Relaxed structures: KAg2AsO4

A uniaxial stress strained KAg2AsO4 along [110]. Positive strain is tensile. The atoms and the rest of the lattice relaxed, so that the only stress is the imposed one.

KAg2AsO4 (I-42m), unstable to distortion according to a learned potential, relaxed in PBE (VASP):
{"group": "I-42m", "cell": {"a": 5.991, "c": 7.21}, "sites": [["Ag", "4d", 0, 0.5, 0.25], ["As", "2a", 0, 0, 0], ["K", "2b", 0, 0, 0.5], ["O", "8i", 0.1684, 0.1684, 0.1377]]}

KAg2AsO4 (I-42m), -1.5% uniaxial strain along [110], relaxed in PBE (VASP):
{"group": "Fmm2", "cell": {"a": 8.345, "b": 8.528, "c": 7.267}, "sites": [["Ag", "8b", 0.25, 0.25, 0.2505], ["As", "4a", 0, 0, 0], ["K", "4a", 0, 0, 0.4995], ["O", "8c", 0, 0.1674, 0.8633], ["O", "8d", 0.1708, 0, 0.1365]]}

KAg2AsO4 (I-42m), +1.5% uniaxial strain along [110], relaxed in PBE (VASP):
{"group": "Fmm2", "cell": {"a": 8.415, "b": 8.599, "c": 7.158}, "sites": [["Ag", "8b", 0.25, 0.25, 0.2517], ["As", "4a", 0, 0, 0.9996], ["K", "4a", 0, 0, 0.4997], ["O", "8c", 0, 0.166, 0.8605], ["O", "8d", 0.1695, 0, 0.1381]]}

KAg2AsO4 (I-42m), +3% uniaxial strain along [110], relaxed in PBE (VASP):
{"group": "Fmm2", "cell": {"a": 8.359, "b": 8.726, "c": 7.111}, "sites": [["Ag", "8b", 0.25, 0.25, 0.2545], ["As", "4a", 0, 0, 0.999], ["K", "4a", 0, 0, 0.4994], ["O", "8c", 0, 0.1636, 0.8582], ["O", "8d", 0.1706, 0, 0.138]]}

KAg2AsO4 (I-42m), +3% uniaxial strain along [110], other dimensions held, relaxed in PBE (VASP):
{"group": "Fmm2", "cell": {"a": 8.472, "b": 8.726, "c": 7.21}, "sites": [["Ag", "8b", 0.25, 0.25, 0.2544], ["As", "4a", 0, 0, 0.999], ["K", "4a", 0, 0, 0.4998], ["O", "8c", 0, 0.1636, 0.8595], ["O", "8d", 0.1685, 0, 0.1367]]}
